Computed properties of MoIrCuAl (Pmmm)

This crystal was modelled from MoPtCuAl (Pmmm; itself made from Pt2CuAl by substitution) by replacing Pt by Ir.

Method
We optimised the atoms and lattice with plane-wave PBEsol in VASP, keeping the symmetry.

Computing times, on virtual CPUs of a shared server
Method | k-points | One run
PBEsol (VASP) | 10×10×10 | not given
r2SCAN (GPAW) | 10×10×10 | 3 min on 8 CPUs
One run is the wall time to compute the 4-atom cell from scratch, at fixed geometry with those k-points, plus any analysis of its bands, orbitals and charges, which differs between methods.

The density of states is a broadened average over interpolated bands, and can be 20% or more from the value at the Fermi level itself. The Fermi velocity is from interpolated bands, which at times puts it 10 to 20% too low.

Properties
Formation energy (eV/atom): PBEsol gives −0.076
Volume per atom (Å³): PBEsol gives 13.84
Density of states at E_F (states/eV per atom): PBEsol gives 0.91
Mean Fermi velocity (10⁵ m/s): PBEsol gives 3.9

It has no band gap in PBEsol, and the states at the Fermi level are mainly Mo d and Ir d. The machine-learned potential SevenNet-0 has no result, as it relaxes the parent to another structure.

Structure
Orthorhombic, Pmmm (No. 47), with a = 3.760 Å, b = 3.777 Å, c = 3.898 Å
Al 1a (0, 0, 0)
Cu 1f (1/2, 1/2, 0)
Mo 1g (0, 1/2, 1/2)
Ir 1d (1/2, 0, 1/2)